Orthorhombic BSb3As4 from first principles

BSb3As4 was modelled from GaAl3As4 (Amm2; itself made from AlAs by substitution) by replacing Ga by B, then rearranging the Al and B atoms into a pattern of space group Imm2, then replacing Al by Sb.

PBEsol: plane-wave DFT (VASP), gave the structure
MACE-MPA-0: machine-learned potential, relaxed for itself

Computing times, on virtual CPUs of a shared server
Method | k-points | One run
PBEsol (VASP) | 9×6×6 | 3.6 min on 2 CPUs
LAK (VASP) | 9×6×6 | 3.4 min on 8 CPUs
MACE-MPA-0 | n/a | under 1 s on 1 CPU
One run is the wall time to compute the 8-atom cell from scratch, at fixed geometry with those k-points, plus any analysis of its bands, orbitals and charges, which differs between methods.

An atom moved by 0.8 Å as the cell relaxed, so its bonds may not be those that it was built with. The cell's proportions changed by 68% as it relaxed. A machine-learned potential finds that this structure, once disturbed, distorts and gains at least 49 meV per atom. The density of states is a broadened average over interpolated bands, and can be 20% or more from the value at the Fermi level itself.

{"space_group": "Amm2 (No. 38)", "abc_angstrom": [3.775, 10.659, 9.053], "angles": [90, 90, 90], "sites": [["Sb", "4e", 0.5, 0.2344, 0.02], ["Sb", "2a", 0, 0, 0.3417], ["B", "2a", 0, 0, 0.7379], ["As", "4d", 0, 0.3109, 0.3139], ["As", "2b", 0.5, 0, 0.6136], ["As", "2b", 0.5, 0, 0.139]]}

Property | PBEsol | MACE-MPA-0
Formation energy (eV/atom) | 0.246 | 0.209
Volume per atom (Å³) | 22.77 | 24.38
Density of states at E_F (states/eV per atom) | 0.32 | n/a

It has no band gap in PBEsol, and the states at the Fermi level are mainly As p and Sb p.

At 0 K, MACE-MPA-0 finds almost no stiffness against one strain. In PBEsol it is unstable against its elements.